Crystal record: CuPtF6 (P3)

This crystal was built from CuPtF6 (R-3) by rearranging the Cu and Pt atoms into a pattern of space group P3.

How was it computed?
The geometry is from r2SCAN (our DFT code, 500 eV cutoff) under symmetry constraints. Values from PBEsol (our DFT code) follow a separate relaxation.

Computing times, on virtual CPUs of a shared AMD EPYC server
Method | k-points | One run
r2SCAN (our DFT code) | 7×7×2 | 2.3 min on 2 CPUs
r2SCAN (VASP) | 7×7×2 | not given
PBEsol (our DFT code) | 7×7×2 | 2.6 min on 1 CPU
TASK (VASP) | 7×7×2 | not given
r2SCAN+D3(BJ) (our DFT code) | 7×7×2 | 2.2 min on 2 CPUs
HSEsol (VASP) | 4×4×1 | not given
HSE06 (VASP) | 4×4×1 | not given
PBEsol+DMFT (w2dynamics) | 8×8×2 | not given
One run is the wall time to compute the 24-atom cell from scratch, at fixed geometry with those k-points, plus any analysis of its bands, orbitals and charges, which differs between methods. DMFT's k-points and times are for primitive cells, which can have fewer atoms, and one run covers its bands and all the iterations of its loop.

r2SCAN tends to overstate a metal's moments. Bulk CuPtF6 (P3 order) was computed with parallel spins. At its relaxed geometry under PBEsol, the lower of two antiparallel starts ends within 15 meV per magnetic atom, so the true order is left open. A review of the runs doubts the band gap from HSEsol (VASP) and HSE06 (VASP), as the run may have ended in a false, metastable or unconverged electronic or spin state.

Where are the atoms?
data_CuPtF6
_symmetry_space_group_name_H-M 'P3'
_symmetry_Int_Tables_number 143
_cell_length_a 4.991
_cell_length_b 4.991
_cell_length_c 13.659
_cell_angle_alpha 90
_cell_angle_beta 90
_cell_angle_gamma 120
loop_
_atom_site_label
_atom_site_fract_x
_atom_site_fract_y
_atom_site_fract_z
F1 0.3279 0.2961 0.4162
F2 0.328 0.3372 0.748
F3 0.0095 0.6528 0.0883
F4 0.0018 0.3609 0.5831
F5 0.3332 0.0356 0.9182
F6 0.0209 0.3348 0.2521
Cu1 0.6667 0.3333 0.0082
Cu2 0 0 0.3389
Pt1 0.3333 0.6667 0.6629
Cu3 0.6667 0.3333 0.4886
Pt2 0 0 0.8345
Pt3 0.3333 0.6667 0.1718

What is known of its stability?
At 0 K, the machine-learned potential SevenNet-l3i5 finds no imaginary vibration at the zone centre. In r2SCAN another ordering, of space group R-3, lies 40 meV/atom lower.

What does the calculation predict?
Property | Method and value
Formation energy (eV/atom) | r2SCAN gives −1.591, PBEsol gives −1.352
Spin moment per atom (μB) | r2SCAN gives 0.12, PBEsol gives 0.12
Volume per atom (Å³) | r2SCAN gives 12.28, PBEsol gives 12.50

It has no band gap in r2SCAN, and the states at the Fermi level are mainly Cu d and F p. The hybrid HSEsol in our DFT code has no result, as its electronic state failed the program's own checks. The hybrid HSE06 in our DFT code has no result, as its electronic state failed the program's own checks. Dynamical mean-field theory (PBEsol+DMFT in w2dynamics; U = 9.4 eV and J = 0.98 eV on Cu d; a static U of 12 eV on F p) describes the paramagnet at 600 K. Such results depend on U and J, and a gap is typically 0.6 eV off. The paramagnet is an insulator, whose states are 7% Cu d just below the gap and 3% just above. It has a gap of about 1.4 eV and unscreened d moments of up to 1.0 μB. These are doubtful, since the loop parted the Cu sites' d counts by 0.3 electrons, which may be an artefact of its fixed density.